Relaxed structures: ZnGa2STe2Se

Biaxial strain was applied to ZnGa2STe2Se in the (100) plane. Positive strain is tensile. Indices refer to the conventional cell of the ordered crystal (P1). The atoms and the rest of the lattice relaxed, so that the only stress is the imposed one.

ZnGa2STe2Se (P1), relaxed in rev-vdW-DF2 (CP2K):
7
Lattice="0.2467 2.6179 5.1621 -5.8519 -0.0044 0.0082 2.8227 -6.284 -0.0044" pbc="T T T"
Se 1.37 -4.254 0.68
Te -4.208 -0.78 1.903
Ga -0.046 -4.903 2.626
S -1.381 -3.042 3.245
Ga 0.063 -1.322 3.931
Te -1.461 0.675 4.761
Zn -2.78 -3.596 5.13

ZnGa2STe2Se (P1), -1.6% biaxial strain in the (100) plane, relaxed in r2SCAN (our DFT code):
7
Lattice="0.2476 2.5914 5.2104 -5.7387 -0.001 -0.0002 2.7717 -6.158 -0.0317" pbc="T T T"
Se 1.321 -4.196 0.646
Te -4.142 -0.737 1.935
Ga -0.039 -4.776 2.602
S -1.329 -2.973 3.294
Ga 0.07 -1.269 3.962
Te -1.417 0.697 4.732
Zn -2.703 -3.499 5.156

ZnGa2STe2Se (P1), -1.6% biaxial strain in the (100) plane, relaxed in PBEsol (our DFT code):
7
Lattice="0.2415 2.5642 5.1593 -5.674 -0.0002 0.0031 2.7413 -6.0951 -0.0324" pbc="T T T"
Se 1.341 -4.119 0.649
Te -4.068 -0.772 1.896
Ga -0.041 -4.73 2.579
S -1.354 -2.933 3.233
Ga 0.067 -1.252 3.92
Te -1.43 0.687 4.733
Zn -2.672 -3.461 5.108

ZnGa2STe2Se (P1), -1.6% biaxial strain in the (100) plane, relaxed in rev-vdW-DF2 (CP2K):
7
Lattice="0.2408 2.6042 5.2431 -5.7586 -0.0044 0.0099 2.7777 -6.183 -0.0384" pbc="T T T"
Se 1.356 -4.167 0.665
Te -4.127 -0.785 1.935
Ga -0.048 -4.804 2.625
S -1.388 -2.969 3.272
Ga 0.066 -1.277 3.975
Te -1.456 0.694 4.814
Zn -2.719 -3.514 5.191

ZnGa2STe2Se (P1), -0.8% biaxial strain in the (100) plane, relaxed in r2SCAN (our DFT code):
7
Lattice="0.2504 2.5994 5.1714 -5.7854 -0.001 -0.0009 2.7942 -6.2083 -0.0168" pbc="T T T"
Se 1.326 -4.241 0.652
Te -4.183 -0.733 1.921
Ga -0.038 -4.826 2.604
S -1.326 -3.008 3.278
Ga 0.067 -1.289 3.94
Te -1.418 0.69 4.708
Zn -2.731 -3.538 5.122

ZnGa2STe2Se (P1), -0.8% biaxial strain in the (100) plane, relaxed in PBEsol (our DFT code):
7
Lattice="0.2445 2.5721 5.1191 -5.7202 -0.0002 0.0021 2.7636 -6.1448 -0.0173" pbc="T T T"
Se 1.347 -4.164 0.655
Te -4.108 -0.769 1.88
Ga -0.04 -4.78 2.58
S -1.35 -2.968 3.216
Ga 0.064 -1.272 3.897
Te -1.43 0.679 4.707
Zn -2.7 -3.5 5.073

ZnGa2STe2Se (P1), -0.8% biaxial strain in the (100) plane, relaxed in rev-vdW-DF2 (CP2K):
7
Lattice="0.2435 2.6114 5.2027 -5.8054 -0.0045 0.0095 2.8002 -6.2335 -0.0226" pbc="T T T"
Se 1.363 -4.211 0.671
Te -4.166 -0.783 1.92
Ga -0.049 -4.851 2.624
S -1.386 -3.004 3.258
Ga 0.064 -1.299 3.953
Te -1.459 0.685 4.787
Zn -2.749 -3.558 5.161

ZnGa2STe2Se (P1), +0.8% biaxial strain in the (100) plane, relaxed in r2SCAN (our DFT code):
7
Lattice="0.2563 2.6135 5.0952 -5.8787 -0.001 -0.0031 2.8393 -6.3084 0.018" pbc="T T T"
Se 1.335 -4.333 0.666
Te -4.265 -0.727 1.893
Ga -0.039 -4.925 2.613
S -1.319 -3.081 3.254
Ga 0.062 -1.332 3.898
Te -1.418 0.675 4.657
Zn -2.784 -3.618 5.064

ZnGa2STe2Se (P1), +0.8% biaxial strain in the (100) plane, relaxed in PBEsol (our DFT code):
7
Lattice="0.2524 2.5854 5.0415 -5.8124 -0.0002 -0.0024 2.8081 -6.244 0.0189" pbc="T T T"
Se 1.356 -4.255 0.669
Te -4.19 -0.761 1.849
Ga -0.039 -4.879 2.589
S -1.341 -3.04 3.191
Ga 0.06 -1.315 3.855
Te -1.428 0.664 4.656
Zn -2.753 -3.579 5.012

ZnGa2STe2Se (P1), +0.8% biaxial strain in the (100) plane, relaxed in rev-vdW-DF2 (CP2K):
7
Lattice="0.2454 2.6267 5.1201 -5.8991 -0.0045 0.0123 2.8453 -6.334 0.0085" pbc="T T T"
Se 1.378 -4.307 0.681
Te -4.249 -0.784 1.895
Ga -0.047 -4.948 2.621
S -1.377 -3.08 3.229
Ga 0.048 -1.326 3.909
Te -1.47 0.67 4.739
Zn -2.809 -3.636 5.093

ZnGa2STe2Se (P1), +1.6% biaxial strain in the (100) plane, relaxed in r2SCAN (our DFT code):
7
Lattice="0.2595 2.6192 5.057 -5.9253 -0.001 -0.0045 2.8618 -6.3585 0.0375" pbc="T T T"
Se 1.338 -4.38 0.675
Te -4.306 -0.725 1.879
Ga -0.039 -4.975 2.619
S -1.315 -3.118 3.245
Ga 0.06 -1.354 3.878
Te -1.419 0.668 4.631
Zn -2.81 -3.659 5.037

ZnGa2STe2Se (P1), +1.6% biaxial strain in the (100) plane, relaxed in PBEsol (our DFT code):
7
Lattice="0.2567 2.5902 5.0023 -5.8586 -0.0002 -0.0051 2.8304 -6.2935 0.0399" pbc="T T T"
Se 1.361 -4.302 0.679
Te -4.231 -0.758 1.834
Ga -0.037 -4.929 2.595
S -1.335 -3.079 3.181
Ga 0.059 -1.338 3.835
Te -1.427 0.656 4.629
Zn -2.778 -3.62 4.983

ZnGa2STe2Se (P1), +1.6% biaxial strain in the (100) plane, relaxed in rev-vdW-DF2 (CP2K):
7
Lattice="0.2512 2.6329 5.079 -5.9459 -0.0046 0.0081 2.8679 -6.3843 0.0288" pbc="T T T"
Se 1.382 -4.353 0.687
Te -4.291 -0.778 1.878
Ga -0.04 -5 2.631
S -1.371 -3.119 3.21
Ga 0.042 -1.349 3.888
Te -1.468 0.663 4.716
Zn -2.831 -3.677 5.057

ZnGa2STe2Se (P1), +1.6% biaxial strain in the (100) plane, other dimensions held, relaxed in r2SCAN (our DFT code):
7
Lattice="0.2572 2.6488 5.1335 -5.9253 -0.001 -0.0019 2.8618 -6.3585 -0.0004" pbc="T T T"
Se 1.332 -4.381 0.651
Te -4.308 -0.708 1.911
Ga -0.041 -4.953 2.616
S -1.314 -3.098 3.279
Ga 0.06 -1.332 3.917
Te -1.421 0.693 4.674
Zn -2.809 -3.635 5.083

ZnGa2STe2Se (P1), +1.6% biaxial strain in the (100) plane, other dimensions held, relaxed in PBEsol (our DFT code):
7
Lattice="0.2524 2.6206 5.0802 -5.8586 -0.0002 0 2.8304 -6.2935 -0.0001" pbc="T T T"
Se 1.354 -4.304 0.654
Te -4.233 -0.742 1.868
Ga -0.041 -4.907 2.592
S -1.335 -3.058 3.217
Ga 0.057 -1.314 3.874
Te -1.431 0.682 4.674
Zn -2.779 -3.596 5.032

ZnGa2STe2Se (P1), +1.6% biaxial strain in the (100) plane, other dimensions held, relaxed in rev-vdW-DF2 (CP2K):
7
Lattice="0.2507 2.6594 5.1624 -5.9459 -0.0046 0.0085 2.8679 -6.3843 -0.0041" pbc="T T T"
Se 1.375 -4.353 0.668
Te -4.288 -0.77 1.909
Ga -0.047 -4.979 2.628
S -1.369 -3.1 3.26
Ga 0.05 -1.328 3.932
Te -1.47 0.686 4.759
Zn -2.83 -3.655 5.123
